Monoclinic Ca4PVS8 from first principles

Ca4PVS8 was built from Ba4SbNbS8 (C2/m; itself made from Ba2HfS4 by substitution) by replacing Ba by Ca, then replacing Sb by P, then replacing Nb by V.

The geometry is from PBE (420 eV cutoff) under symmetry constraints.

Computing times, on virtual CPUs of a shared Intel Xeon (Granite Rapids) server
Method | k-points | One run
PBE | 7×7×4 | 2.2 min on 4 CPUs
One run is the wall time to compute the 14-atom cell from scratch, at fixed geometry with those k-points, plus any analysis of its bands, orbitals and charges, which differs between methods.

A machine-learned potential finds that this structure, once disturbed, distorts and gains at least 122 meV per atom. The density of states is a broadened average over interpolated bands, and can be 20% or more from the value at the Fermi level itself. The formation energy's elemental references include orthorhombic P and the S8 molecule. Bulk Ca4PVS8 was computed with parallel spins. At its relaxed geometry under PBE, the lower of two antiparallel starts ends within 15 meV per magnetic atom, so the true order is left open.

data_Ca4PVS8
_symmetry_space_group_name_H-M 'C2/m'
_symmetry_Int_Tables_number 12
_cell_length_a 14.867
_cell_length_b 4.672
_cell_length_c 9.112
_cell_angle_alpha 90
_cell_angle_beta 107.14
_cell_angle_gamma 90
loop_
_atom_site_label
_atom_site_fract_x
_atom_site_fract_y
_atom_site_fract_z
S1 0.0458 0 0.2754
S2 0 0.5 0
S3 0.1685 0 0.6328
S4 0.1616 0 0.0273
S5 0 0.5 0.5
V1 0 0 0
P1 0 0 0.5
Ca1 0.358 0 0.1737
Ca2 0.6448 0 0.3526

Property | PBE
Formation energy (eV/atom) | −1.200
Spin moment per atom (μB) | 0.04
Volume per atom (Å³) | 21.60
Density of states within 0.4 eV of E_F (states/eV per atom) | 0.36

It has no band gap in PBE. The machine-learned potential SevenNet-l3i5 has no result, as it relaxes the crystal to another structure.